Relaxed structures: GeSi2N4

In GeSi2N4, one N atom in 16 (site 6 of 8) was replaced by O or S. All runs used one cell of 28 atoms, in which the atoms and the lattice relaxed.

O substituting for N (site 6 of 8) in GeSi2N4 (Pm), 1 in 16, relaxed in PBE (VASP):
28
Lattice="0 -5.9587 0 7.9418 0 -0.0083 3.9642 2.9793 6.718" pbc="T T T"
N 5.463 -2.979 0.176
N 5.47 0 0.205
Si 5.415 -4.453 1.168
Si 5.415 -1.505 1.168
Ge 2.341 -4.496 1.629
Ge 2.341 -1.462 1.629
O 8.936 0 1.752
N 1.354 -2.979 2.006
N 6.812 -4.441 2.248
N 6.812 -1.518 2.248
N 4.08 -4.423 2.297
N 4.08 -1.536 2.297
Si 7.706 -2.979 2.706
Si 7.56 0 2.713
Si 4.188 -1.497 4.035
Si 4.188 1.497 4.035
N 8.024 -2.979 4.414
N 8.029 0 4.377
N 4.967 0 4.517
N 4.952 -2.979 4.568
N 10.475 -1.487 4.675
N 10.475 1.487 4.675
Si 9.619 -2.979 5.148
Si 9.62 0 5.134
Ge 6.546 -2.979 5.522
Ge 6.544 0 5.517
N 6.606 -1.487 6.535
N 6.606 1.487 6.535

S substituting for N (site 6 of 8) in GeSi2N4 (Pm), 1 in 16, spin-polarized, relaxed in PBE (VASP):
28
Lattice="0 -5.9552 0 8.0216 0 -0.1142 3.9086 2.9776 6.6208" pbc="T T T"
N 5.515 -2.978 0.137
N 5.501 0 0.188
S 0.525 0 0.882
Si 5.367 -4.443 1.128
Si 5.367 -1.513 1.128
Ge 2.305 -4.51 1.561
Ge 2.305 -1.445 1.561
N 1.275 -2.978 1.911
N 4.038 -4.426 2.271
N 6.729 -4.405 2.27
N 6.729 -1.55 2.27
N 4.038 -1.529 2.271
Si 7.725 -2.978 2.603
Si 7.482 0 2.606
Si 4.202 -1.497 4.005
Si 4.202 1.497 4.005
N 8.137 0 4.198
N 8.123 -2.978 4.285
N 4.994 -2.978 4.511
N 5.001 0 4.486
N 10.577 -1.49 4.586
N 10.577 1.49 4.586
Si 9.701 -2.978 5.045
Si 9.706 0 5.008
Ge 6.647 -2.978 5.391
Ge 6.649 0 5.384
N 6.804 -1.475 6.406
N 6.804 1.475 6.406
